Relaxed structures: Th3P4

In Th3P4, one P atom in 16 was replaced by Si or Se. All runs used one cell of 28 atoms, in which the atoms and the lattice relaxed.

Th3P4 (I-43d), relaxed in r2SCAN (our DFT code):
{"group": "I-43d", "cell": {"a": 8.675}, "sites": [["P", "16c", 0.0781, 0.0781, 0.0781], ["Th", "12a", 0, 0.25, 0.375]]}

Th3P4 (I-43d), relaxed in PBEsol (our DFT code):
{"group": "I-43d", "cell": {"a": 8.551}, "sites": [["P", "16c", 0.08, 0.08, 0.08], ["Th", "12a", 0, 0.25, 0.375]]}

Th3P4 (I-43d), relaxed in LDA (VASP):
{"group": "I-43d", "cell": {"a": 8.524}, "sites": [["P", "16c", 0.08, 0.08, 0.08], ["Th", "12a", 0, 0.25, 0.375]]}

Si substituting for P in Th3P4 (I-43d), 1 in 16, relaxed in r2SCAN (our DFT code):
{"group": "R3", "cell": {"a": 12.253, "c": 15.103}, "sites": [["P", "3a", 0, 0, 0.4233], ["P", "3a", 0, 0, 0.6716], ["P", "3a", 0, 0, 0.9203], ["P", "9b", 0.0515, 0.4476, 0.525], ["P", "9b", 0.0523, 0.4492, 0.0266], ["P", "9b", 0.0527, 0.6056, 0.2748], ["P", "9b", 0.059, 0.6057, 0.7786], ["Si", "3a", 0, 0, 0.1684], ["Th", "9b", 0.1656, 0.4574, 0.2085], ["Th", "9b", 0.166, 0.4557, 0.7058], ["Th", "9b", 0.1666, 0.7103, 0.9614], ["Th", "9b", 0.1666, 0.7075, 0.4581]]}

Si substituting for P in Th3P4 (I-43d), 1 in 16, relaxed in PBEsol (our DFT code):
{"group": "R3", "cell": {"a": 12.072, "c": 14.888}, "sites": [["P", "3a", 0, 0, 0.4214], ["P", "3a", 0, 0, 0.6697], ["P", "3a", 0, 0, 0.9189], ["P", "9b", 0.0523, 0.4461, 0.5251], ["P", "9b", 0.0538, 0.4485, 0.0273], ["P", "9b", 0.0542, 0.6083, 0.2752], ["P", "9b", 0.0581, 0.7865, 0.1131], ["Si", "3a", 0, 0, 0.1666], ["Th", "9b", 0.165, 0.4548, 0.705], ["Th", "9b", 0.1655, 0.4573, 0.2086], ["Th", "9b", 0.1661, 0.7072, 0.458], ["Th", "9b", 0.1662, 0.7107, 0.9622]]}

Se substituting for P in Th3P4 (I-43d), 1 in 16, relaxed in r2SCAN (our DFT code):
{"group": "R3", "cell": {"a": 12.272, "c": 15.074}, "sites": [["P", "3a", 0, 0, 0.4211], ["P", "3a", 0, 0, 0.6722], ["P", "3a", 0, 0, 0.9238], ["P", "9b", 0.0509, 0.4474, 0.5254], ["P", "9b", 0.0522, 0.4487, 0.0254], ["P", "9b", 0.0527, 0.6039, 0.2753], ["P", "9b", 0.0531, 0.6047, 0.7766], ["Se", "3a", 0, 0, 0.1737], ["Th", "9b", 0.1628, 0.7096, 0.9617], ["Th", "9b", 0.1636, 0.4539, 0.7056], ["Th", "9b", 0.1669, 0.4582, 0.2081], ["Th", "9b", 0.1671, 0.7083, 0.4583]]}

Se substituting for P in Th3P4 (I-43d), 1 in 16, relaxed in PBEsol (our DFT code):
{"group": "R3", "cell": {"a": 12.098, "c": 14.846}, "sites": [["P", "3a", 0, 0, 0.4189], ["P", "3a", 0, 0, 0.6697], ["P", "3a", 0, 0, 0.9213], ["P", "9b", 0.0524, 0.4459, 0.5261], ["P", "9b", 0.0537, 0.4474, 0.0263], ["P", "9b", 0.0542, 0.6067, 0.2761], ["P", "9b", 0.0542, 0.6076, 0.7775], ["Se", "3a", 0, 0, 0.1713], ["Th", "9b", 0.1634, 0.7098, 0.9613], ["Th", "9b", 0.164, 0.4543, 0.7059], ["Th", "9b", 0.1669, 0.4582, 0.2081], ["Th", "9b", 0.1672, 0.7084, 0.4583]]}

Se substituting for P in Th3P4 (I-43d), 1 in 16, relaxed in LDA (VASP):
{"group": "R3", "cell": {"a": 12.06, "c": 14.798}, "sites": [["P", "3a", 0, 0, 0.4188], ["P", "3a", 0, 0, 0.6697], ["P", "3a", 0, 0, 0.9212], ["P", "9b", 0.0525, 0.4459, 0.5261], ["P", "9b", 0.0538, 0.4473, 0.0263], ["P", "9b", 0.0542, 0.6068, 0.2761], ["P", "9b", 0.0543, 0.6077, 0.7775], ["Se", "3a", 0, 0, 0.1711], ["Th", "9b", 0.1635, 0.7098, 0.9613], ["Th", "9b", 0.1641, 0.4545, 0.706], ["Th", "9b", 0.1669, 0.4582, 0.2082], ["Th", "9b", 0.1672, 0.7083, 0.4583]]}
